Relaxed structures: Ge4SSe3

The S and Se atoms of Ge4SSe3 were arranged in different patterns on the sites that they share. All patterns used one cell of 16 atoms with 8 of these sites, and the atoms and the lattice relaxed.

Ge4SSe3 (Cm), relaxed in r2SCAN+rVV10 (VASP):
{"group": "Cm", "cell": {"a": 8.979, "b": 7.518, "c": 11.757, "beta": 112.38}, "sites": [["Ge", "2a", 0.1299, 0.5, 0.8782], ["Ge", "2a", 0.1304, 0, 0.8698], ["Ge", "2a", 0.2339, 0.5, 0.3707], ["Ge", "2a", 0.2409, 0, 0.377], ["Ge", "4b", 0.2462, 0.2422, 0.6236], ["Ge", "4b", 0.3718, 0.2426, 0.1237], ["S", "2a", 0.0637, 0.5, 0.1535], ["S", "2a", 0.083, 0, 0.6524], ["Se", "2a", 0.0703, 0, 0.1476], ["Se", "2a", 0.0728, 0.5, 0.6489], ["Se", "4b", 0.4177, 0.2521, 0.3528], ["Se", "4b", 0.4288, 0.2513, 0.8527]]}

Ge4SSe3 (P-1), relaxed in r2SCAN+rVV10 (VASP):
{"group": "P-1", "cell": {"a": 5.855, "b": 5.855, "c": 11.497, "alpha": 102.33, "beta": 101.85, "gamma": 100.07}, "sites": [["Ge", "2i", 0.1324, 0.2552, 0.1205], ["Ge", "2i", 0.244, 0.63, 0.6253], ["Ge", "2i", 0.2565, 0.8613, 0.3677], ["Ge", "2i", 0.3821, 0.2602, 0.8789], ["S", "2i", 0.2113, 0.6891, 0.15], ["Se", "2i", 0.1934, 0.202, 0.6497], ["Se", "2i", 0.2991, 0.8034, 0.855], ["Se", "2i", 0.3032, 0.2932, 0.3492]]}

Ge4SSe3 (Cc), relaxed in r2SCAN+rVV10 (VASP):
{"group": "Cc", "cell": {"a": 7.517, "b": 21.73, "c": 5.853, "beta": 129.92}, "sites": [["Ge", "4a", 0.1839, 0.3138, 0.6183], ["Ge", "4a", 0.1842, 0.1868, 0.1175], ["Ge", "4a", 0.3079, 0.0635, 0.8819], ["Ge", "4a", 0.3274, 0.4397, 0.3905], ["S", "4a", 0.3885, 0.4522, 0.0305], ["Se", "4a", 0.1233, 0.1985, 0.4975], ["Se", "4a", 0.1251, 0.302, 0.9992], ["Se", "4a", 0.3827, 0.0507, 0.5124]]}
